Relaxed structures: VSe2

The amount of Br in a sheet of VSe2 was varied, by putting it in place of one Se atom in cells of 36, 21 and 12 atoms. In each cell the atoms and the in-plane lattice relaxed.

A sheet of VSe2, spin-polarized, relaxed in PBE (Quantum ESPRESSO):
3
Lattice="3.3457 0 0 -1.6729 2.8975 0 0 0 16.1501" pbc="T T F"
Se 1.673 0.966 6.499
V 0 0 8.075
Se 0 1.932 9.651

Br substituting for Se in a sheet of VSe2, 4.17% Br, spin-polarized, relaxed in PBE (Quantum ESPRESSO):
36
Lattice="10.0708 -5.8144 0 0 11.6288 0 0 0 16.1501" pbc="T T F"
Se 3.412 -1.965 6.485
Se 6.764 -1.967 6.505
Se 5.086 0.934 6.485
Se 8.392 0.969 6.474
Se 6.664 3.847 6.505
Se 10.015 3.85 6.485
Se 0.005 3.938 6.485
Se 3.352 3.938 6.485
Se 8.342 6.749 6.485
Se 1.678 6.841 6.505
Se 5.035 6.783 6.474
Br 1.678 0.969 6.646
V 5.124 -2.957 8.081
V 8.472 -2.953 8.08
V 3.626 -0.155 8.069
V 6.801 -0.052 8.081
V 4.955 2.861 8.08
V 8.304 2.858 8.081
V 1.678 3.218 8.069
V 9.802 5.659 8.069
V 6.627 5.763 8.081
V 0.001 5.916 8.081
V 3.356 5.916 8.081
V 1.678 8.814 8.08
Se 8.424 -0.977 9.649
Se 1.678 -0.914 9.579
Se 0.048 1.91 9.579
Se 3.309 1.91 9.579
Se 6.691 1.915 9.649
Se 10.062 1.969 9.649
Se 5.004 4.837 9.649
Se 6.737 7.73 9.649
Se 3.365 7.784 9.649
Se 5.109 -1.011 9.707
Se 8.319 4.803 9.707
Se 1.678 4.93 9.707

Br substituting for Se in a sheet of VSe2, 7.14% Br, spin-polarized, relaxed in PBE (Quantum ESPRESSO):
21
Lattice="-8.4053 2.9117 0 1.6811 -8.735 0 0 0 16.1501" pbc="T T F"
Se -0.005 -7.786 6.476
Se -1.626 -4.876 6.475
Se -0.048 -1.977 6.475
Se -6.732 -1.881 6.475
Se -3.378 -1.926 6.476
Se -5.022 0.977 6.476
Br -5.043 -4.853 6.658
V -3.091 -5.964 8.081
V 0.134 -5.83 8.078
V -1.754 -3.025 8.078
V -5.057 -2.607 8.081
V -0.257 -0.165 8.081
V -3.362 0 8.082
V -6.786 0.12 8.078
Se -6.675 -3.908 9.589
Se -3.409 -3.912 9.589
Se 0 -3.882 9.619
Se -6.726 1.997 9.589
Se -1.608 -6.804 9.707
Se -1.727 -1.029 9.707
Se -5.071 -0.902 9.707

Br substituting for Se in a sheet of VSe2, 12.5% Br, spin-polarized, relaxed in PBE (Quantum ESPRESSO):
12
Lattice="6.7898 0 0 -3.3949 5.8801 0 0 0 16.1501" pbc="T T F"
Se 5.092 0.981 6.472
Se -0.001 3.919 6.472
Se 3.396 3.919 6.472
Br 1.697 0.98 6.62
V -1.697 2.94 8.102
V 1.697 3.163 8.085
V 0.193 5.768 8.085
V 3.201 5.768 8.085
Se 0.023 1.947 9.568
Se 3.372 1.947 9.568
Se -1.697 4.926 9.568
Se 1.697 4.9 9.804
